Relaxed structures: TaWMo14

One point defect at a time was put into TaWMo14: Mo vacancy (site 1 of 5); Ta-on-Mo antisite (site 2 of 5); Ta-on-Mo antisite (site 5 of 5). The perfect cell has 32 atoms. Its lattice was held, and the atoms relaxed.

A neutral Mo vacancy (site 1 of 5) in TaWMo14 (P4/mmm), 32-atom cell, relaxed in r2SCAN:
{"group": "I4/mmm", "cell": {"a": 8.935, "c": 12.638}, "sites": [["Mo", "2b", 0, 0, 0.5], ["Mo", "4c", 0, 0.5, 0], ["Mo", "8f", 0.25, 0.25, 0.25], ["Mo", "8h", 0.2476, 0.2476, 0], ["Mo", "16n", 0, 0.2503, 0.3758], ["Mo", "16n", 0, 0.2513, 0.1234], ["Ta", "4e", 0, 0, 0.2474], ["W", "4d", 0, 0.5, 0.25]]}

A neutral Mo vacancy (site 1 of 5) in TaWMo14 (P4/mmm), 32-atom cell, relaxed in PBEsol:
{"group": "I4/mmm", "cell": {"a": 8.876, "c": 12.555}, "sites": [["Mo", "2b", 0, 0, 0.5], ["Mo", "4c", 0, 0.5, 0], ["Mo", "8f", 0.25, 0.25, 0.25], ["Mo", "8h", 0.2477, 0.2477, 0], ["Mo", "16n", 0, 0.2501, 0.3759], ["Mo", "16n", 0, 0.2509, 0.1232], ["Ta", "4e", 0, 0, 0.2473], ["W", "4d", 0, 0.5, 0.25]]}

A neutral Ta-on-Mo antisite (site 2 of 5) in TaWMo14 (P4/mmm), 32-atom cell, relaxed in r2SCAN:
{"group": "I4/mmm", "cell": {"a": 8.935, "c": 12.638}, "sites": [["Mo", "2a", 0, 0, 0], ["Mo", "4c", 0, 0.5, 0], ["Mo", "8f", 0.25, 0.25, 0.25], ["Mo", "8h", 0.2497, 0.2497, 0], ["Mo", "16n", 0, 0.2481, 0.1238], ["Mo", "16n", 0, 0.2508, 0.3747], ["Ta", "2b", 0, 0, 0.5], ["Ta", "4d", 0, 0.5, 0.25], ["W", "4e", 0, 0, 0.2499]]}

A neutral Ta-on-Mo antisite (site 2 of 5) in TaWMo14 (P4/mmm), 32-atom cell, relaxed in PBEsol:
{"group": "I4/mmm", "cell": {"a": 8.876, "c": 12.555}, "sites": [["Mo", "2a", 0, 0, 0], ["Mo", "4c", 0, 0.5, 0], ["Mo", "8f", 0.25, 0.25, 0.25], ["Mo", "8h", 0.2497, 0.2497, 0], ["Mo", "16n", 0, 0.2483, 0.1239], ["Mo", "16n", 0, 0.2508, 0.3748], ["Ta", "2b", 0, 0, 0.5], ["Ta", "4d", 0, 0.5, 0.25], ["W", "4e", 0, 0, 0.2498]]}

A neutral Ta-on-Mo antisite (site 5 of 5) in TaWMo14 (P4/mmm), 32-atom cell, relaxed in r2SCAN:
32
Lattice="-6.3183 6.3183 0 -6.3183 -6.3183 0 6.3183 0 6.319" pbc="T T T"
Ta -6.315 0.003 0.003
Mo -3.165 0.006 0.006
Mo -6.312 3.153 0.006
W -3.162 3.156 0.003
Ta -4.729 -4.729 1.599
Mo -7.906 -1.587 1.59
Mo -4.731 -1.583 1.589
Mo -1.588 -1.588 1.589
Mo -7.901 1.588 1.589
Mo -4.731 1.588 1.591
Mo -1.59 1.586 1.588
Mo -4.733 4.729 1.588
Mo -3.145 -3.145 3.174
Mo -6.312 0.006 3.154
Mo -3.162 0.003 3.156
Mo -0.012 -0.012 3.172
Mo -6.315 3.156 3.156
Mo -3.164 3.154 3.154
Mo -0.013 3.173 3.174
Mo -3.145 6.306 3.174
Mo -1.588 -4.732 4.728
Mo -4.732 -1.588 4.728
Mo -1.587 -1.587 4.73
Mo 1.587 -1.587 4.728
Mo -4.732 1.586 4.728
Mo -1.587 1.587 4.728
Mo 1.587 1.587 4.735
Mo -1.589 4.729 4.726
Mo -0.011 -3.148 6.308
Mo -3.148 -0.011 6.308
W -3.144 3.175 6.305
Ta -0.019 6.299 6.3

A neutral Ta-on-Mo antisite (site 5 of 5) in TaWMo14 (P4/mmm), 32-atom cell, relaxed in PBEsol:
32
Lattice="-6.2766 6.2766 0 -6.2766 -6.2766 0 6.2766 0 6.2776" pbc="T T T"
Ta -6.274 0.003 0.003
Mo -3.144 0.006 0.005
Mo -6.271 3.133 0.005
W -3.141 3.136 0.003
Ta -4.698 -4.698 1.587
Mo -7.853 -1.576 1.579
Mo -4.7 -1.571 1.578
Mo -1.576 -1.576 1.579
Mo -7.848 1.576 1.578
Mo -4.701 1.576 1.58
Mo -1.579 1.575 1.578
Mo -4.702 4.697 1.578
Mo -6.271 0.005 3.133
Mo -3.141 0.003 3.136
Mo -6.274 3.135 3.136
Mo -3.143 3.134 3.134
Mo -3.125 -3.125 3.152
Mo -0.012 -0.012 3.151
Mo -0.012 3.151 3.152
Mo -3.126 6.265 3.152
Mo -1.576 -4.701 4.698
Mo -4.701 -1.576 4.698
Mo -1.576 -1.576 4.699
Mo 1.576 -1.576 4.698
Mo -4.702 1.575 4.696
Mo -1.576 1.576 4.698
Mo 1.576 1.576 4.704
Mo -1.578 4.699 4.695
Mo -0.011 -3.128 6.267
Mo -3.128 -0.011 6.267
W -3.124 3.153 6.264
Ta -0.018 6.259 6.26
